Relaxed structures: InSnBi

Films of InSnBi with (11-20) faces were cut to different thicknesses. Each has the bulk's composition, and bare surfaces. The in-plane lattice was held at the bulk's, and all atoms relaxed.

InSnBi (P3m1), relaxed in PBEsol:
{"group": "P3m1", "cell": {"a": 3.419, "c": 8.225}, "sites": [["Bi", "1c", "2/3", "1/3", 0.6597], ["In", "1a", 0, 0, 0.9988], ["Sn", "1b", "1/3", "2/3", 0.3196]]}

The (11-20) surface of InSnBi (P3m1), 3.4 Å film, relaxed in r2SCAN:
6
Lattice="8.3105 0 0 0 5.9899 0 0 0 14.7096" pbc="T T F"
Bi 2.851 4.724 6.645
In 0.078 2.978 6.798
Sn 5.564 1.283 6.9
Sn 5.564 4.278 7.81
In 0.078 5.973 7.912
Bi 2.851 1.729 8.065

The (11-20) surface of InSnBi (P3m1), 3.4 Å film, relaxed in PBEsol:
6
Lattice="8.227 0 0 0 5.9236 0 0 0 14.7096" pbc="T T F"
Bi 2.83 4.759 6.647
Sn 5.513 1.178 6.827
In 0.064 2.948 6.817
Sn 5.513 4.14 7.883
In 0.064 5.91 7.892
Bi 2.83 1.797 8.063

The (11-20) surface of InSnBi (P3m1), 5.1 Å film, relaxed in r2SCAN:
9
Lattice="8.3105 0 0 0 5.9899 0 0 0 16.4193" pbc="T T F"
In 8.288 3.284 6.577
Sn 5.776 1.774 6.666
Bi 2.873 4.12 6.696
In 8.03 0.404 8.21
Bi 2.644 0.797 8.21
Sn 5.859 4.402 8.21
Bi 2.873 4.12 9.724
Sn 5.776 1.774 9.753
In 8.288 3.284 9.843

The (11-20) surface of InSnBi (P3m1), 5.1 Å film, relaxed in PBEsol:
9
Lattice="8.227 0 0 0 5.9236 0 0 0 16.4193" pbc="T T F"
In 8.218 3.049 6.597
Sn 5.628 1.479 6.717
Bi 2.836 4.427 6.727
In 8.129 0.106 8.21
Bi 2.734 1.437 8.21
Sn 5.676 4.241 8.21
Sn 5.628 1.479 9.702
Bi 2.836 4.427 9.692
In 8.218 3.049 9.822

The (11-20) surface of InSnBi (P3m1), 6.8 Å film, relaxed in r2SCAN:
12
Lattice="8.3105 0 0 0 5.9899 0 0 0 18.1289" pbc="T T F"
In 0.006 2.935 6.434
Bi 2.821 5.013 7.015
Sn 5.662 1.117 7.052
Bi 2.702 2.032 8.005
Sn 5.788 4.055 8.087
In 0.007 5.813 8.22
In 0.007 2.818 9.909
Sn 5.788 1.06 10.042
Bi 2.702 5.027 10.123
Bi 2.821 2.018 11.114
Sn 5.662 4.112 11.077
In 0.006 5.93 11.695

The (11-20) surface of InSnBi (P3m1), 6.8 Å film, relaxed in PBEsol:
12
Lattice="8.227 0 0 0 5.9236 0 0 0 18.1289" pbc="T T F"
In 0.023 2.874 6.561
Bi 2.786 4.973 6.948
Sn 5.593 1.079 7.014
Bi 2.716 2.03 8.06
Sn 5.689 3.991 8.111
In 0.008 5.785 8.194
In 0.008 2.823 9.934
Sn 5.689 1.029 10.018
Bi 2.716 4.992 10.069
Sn 5.593 4.041 11.115
Bi 2.786 2.011 11.181
In 0.023 5.836 11.568

The (11-20) surface of InSnBi (P3m1), 8.5 Å film, relaxed in r2SCAN:
15
Lattice="8.3105 0 0 0 5.9899 0 0 0 19.8385" pbc="T T F"
In 8.308 2.94 6.536
Bi 2.494 5.209 6.499
Sn 5.389 0.473 6.891
Bi 3.16 2.57 7.906
In 0.022 0.201 8.182
Sn 5.985 3.806 8.413
Sn 5.426 0.528 9.919
In 0.38 2.805 9.919
Bi 2.561 5.205 9.919
Sn 5.985 3.806 11.426
In 0.022 0.201 11.656
Bi 3.16 2.57 11.933
Sn 5.389 0.473 12.947
In 8.308 2.94 13.302
Bi 2.494 5.209 13.34

The (11-20) surface of InSnBi (P3m1), 8.5 Å film, relaxed in PBEsol:
15
Lattice="8.227 0 0 0 5.9236 0 0 0 19.8385" pbc="T T F"
In 8.197 2.947 6.629
Bi 2.643 5.081 6.595
Sn 5.478 0.662 6.846
Bi 2.922 2.243 7.979
In 0.092 0.075 8.215
Sn 5.703 3.853 8.368
Sn 5.535 0.803 9.919
In 0.169 2.888 9.919
Bi 2.715 5.091 9.919
Sn 5.703 3.853 11.47
In 0.092 0.075 11.623
Bi 2.922 2.243 11.86
Sn 5.478 0.662 12.993
In 8.197 2.947 13.209
Bi 2.643 5.081 13.243
